LaIrPt (Imma)

This crystal was derived from LaIrNi (Imma) by replacing Ni by Pt.

Our DFT code relaxed the cell in r2SCAN, with our DFT code's soft PAW datasets, plane waves to 500 eV, Gaussian smearing of 0.1 eV. A copy was also relaxed with the hybrid HSE06 (our DFT code).

Computing times, on virtual CPUs of a shared AMD EPYC server
Method | k-points | One run
r2SCAN (our DFT code) | 9×9×9 | 74 s on 1 CPU
MS-B86bl (VASP) | 9×9×9 | not given
r2SCAN+rVV10 (our DFT code) | 9×9×9 | 59 s on 1 CPU
HSE06 (our DFT code) | 7×7×7 | 50 s on 6 CPUs
HSEsol (our DFT code) | 7×7×7 | 46 s on 6 CPUs
One run is the wall time to compute the 6-atom cell from scratch, at fixed geometry with those k-points, plus any analysis of its bands, orbitals and charges, which differs between methods.

The plasma energy is the unscreened one, from the bands' slopes on the Fermi surface, which was sampled on a fine grid of its own, and not on the k-mesh. It is not the plasmon's energy, which is shifted by transitions between bands. Among metals that have been measured, Drude fits to optical data mostly come within 10% of such values for simple and noble metals. They are up to about 40% lower for transition metals and their compounds, and lower still for strongly correlated ones. The mean over directions is a root mean square. Spin-orbit coupling can matter with Ir and Pt: in tests on metals with 5d elements, it lowered the plasma energy by 5% typically and 17% at most. The resistivity is only the part that phonons cause in a perfect, ordered crystal, by the Boltzmann equation with harmonic phonons and no thermal expansion. In tests, half of 74 compounds measured 1.1 to 2 times r2SCAN's value, or 1.2 to 2.1 times PBEsol's, in part from their defects. A quarter measured more, carbides often several times as much, and a few about a third less than was computed. Spin-orbit coupling is left out, and can matter with Ir or Pt: in tests with Ta, W, Re, Ir and Pt, leaving it out put the resistivity 4 to 36% low. The mean over directions is the inverse of the mean conductivity, and is near a polycrystal's value. HSE06 tends to make a metal's bands too wide and its moments too large, so a GGA is often nearer to measurement.

The crystal is orthorhombic (Imma). Its primitive cell in POSCAR format:
LaIrPt
1.0
-2.7238 2.7509 3.8846
2.7238 -2.7509 3.8846
2.7238 2.7509 -3.8846
Pt La Ir
2 2 2
Direct
0 0.5 0
0 0 0.5
0.377 0.627 0.75
0.623 0.373 0.25
0.5 0 0.5
0 0 0

Method | Formation energy (eV/atom) | Volume per atom (Å³) | Resistivity from phonons at 300 K (mean over directions), in μΩ cm | Drude plasma energy (mean over directions), in eV
r2SCAN | −0.957 | 19.40 | 43.0 | 3.81
HSE06 | −0.984 | 19.20 | n/a | n/a

It has no band gap in r2SCAN. It has none in HSE06 or HSEsol either.

At 0 K, r2SCAN finds no imaginary vibration in a supercell of 48 atoms.